Tetragonal LiCu2AgZrSe4 from first principles

LiCu2AgZrSe4 was modelled from LiAg3ZrSe4 (P-43m) by replacing 66.7% of the Ag by Cu in an ordered pattern.

Structure relaxed by HSE06 in the program VASP. Also run on that structure: LAK (VASP). Relaxed separately: r2SCAN (VASP) and the machine-learned potential SevenNet-0.

Computing times, on virtual CPUs of a shared Intel Xeon server
Method | k-points | One run
HSE06 (VASP) | 3×3×3 | 5.7 min on 12 CPUs
r2SCAN (VASP) | 5×5×5 | 6.4 min on 2 CPUs
LAK (VASP) | 5×5×5 | 16 min on 1 CPU
TM (VASP) | 5×5×5 | 3.3 min on 4 CPUs
SCAN0 (VASP) | 3×3×3 | 7.8 min on 6 CPUs
SevenNet-0 | n/a | under 1 s on 1 CPU
One run is the wall time to compute the 9-atom cell from scratch, at fixed geometry with those k-points, plus any analysis of its bands, orbitals and charges, which differs between methods. Semilocal runs correct the energies, forces and stresses of HSE06 (VASP) for a coarse k-mesh, and a single run's time leaves them out.

The HSE06 k-mesh is coarse, which can put its gap about 0.05 eV off.

The crystal is tetragonal, P-42m (No. 111), with a = 5.861 Å, c = 6.171 Å. Its sites are Li 1a (0, 0, 0); Se 4n (0.245, 0.245, 0.274); Zr 1b (1/2, 1/2, 1/2); Cu 2f (0, 1/2, 1/2); Ag 1d (1/2, 1/2, 0). Li has 4 Se at 2.64 Å.

At 0 K, SevenNet-0 finds no imaginary vibration in a supercell of 72 atoms.

Band gap (eV): HSE06 gives 2.45, r2SCAN gives 1.77, LAK gives 2.03
Formation energy (eV/atom): HSE06 gives −0.896, r2SCAN gives −0.848, SevenNet-0 gives −0.719
Volume per atom (Å³): HSE06 gives 23.55, r2SCAN gives 23.11, SevenNet-0 gives 23.54
Bulk modulus (GPa): SevenNet-0 gives 39
Harmonic-mean electron mass (m_e): r2SCAN gives 0.339
Harmonic-mean hole mass (m_e): r2SCAN gives 0.70

In HSE06 the gap is indirect; the conduction edge is mainly Se s, Cu s and Ag s. SCAN0 typically makes a semiconductor's gap 0.7 eV too wide. The hybrid SCAN0 in the program VASP disagrees on the band gap, giving 3.33 eV. LDA in the program GPAW disagrees on the band gap, giving 1.13 eV.